Relaxed structures: SnGeSi2O8

One point defect at a time was put into SnGeSi2O8: O vacancy (next to 1 Ge and 2 Si); Sn-on-Si antisite (site 2 of 2). The perfect cell has 24 atoms. Its lattice was held, and the atoms relaxed.

A neutral O vacancy (next to 1 Ge and 2 Si) in SnGeSi2O8 (Cmm2), 24-atom cell, relaxed in PBE (VASP):
23
Lattice="0 6.2053 0 -6.3488 0 0 3.1744 3.1027 5.8077" pbc="T T T"
Si -3.414 3.103 0.071
O -5.107 6.205 1.25
O -1.044 6.205 1.324
O -4.437 3.103 1.448
O -2.186 3.103 1.376
Sn -0.154 3.103 1.423
Sn -3.038 6.205 1.385
Ge -3.229 3.103 3.012
O -0.09 1.907 3.054
O -0.09 4.298 3.054
O -3.162 5.023 3.067
Ge 0.522 6.205 3.123
O -3.162 7.388 3.067
Si -0.026 3.103 4.32
O -1.96 3.103 4.442
O 1.882 3.103 4.397
Si -2.91 6.205 4.373
O -1.265 6.205 4.541
O 0.049 4.423 5.604
O -3.284 4.982 5.593
O -3.284 7.429 5.593
O 0.049 7.987 5.604
Si -3.18 3.103 5.76

A neutral Sn-on-Si antisite (site 2 of 2) in SnGeSi2O8 (Cmm2), 24-atom cell, relaxed in PBE (VASP):
24
Lattice="0 6.2053 0 -6.3488 0 0 3.1744 3.1027 5.8077" pbc="T T T"
O 0 1.727 0.028
O 0 4.478 0.028
O -4.312 3.103 1.323
O -2.037 3.103 1.323
O -5.208 6.205 1.436
Sn -3.174 6.205 1.354
O -1.141 6.205 1.436
Sn 0 3.103 1.5
Ge -3.174 3.103 2.926
O -3.174 4.905 2.874
Ge 0 6.205 2.948
O -3.174 7.506 2.874
O 0 1.899 3.093
O 0 4.306 3.093
O -1.937 3.103 4.424
Si 0 3.103 4.381
O 1.937 3.103 4.424
Sn -3.174 6.205 4.384
O -1.163 6.205 4.427
O 1.163 6.205 4.427
O 0 4.362 5.62
O 0 8.049 5.62
Si -3.174 3.103 5.798
Si 0 6.205 5.757
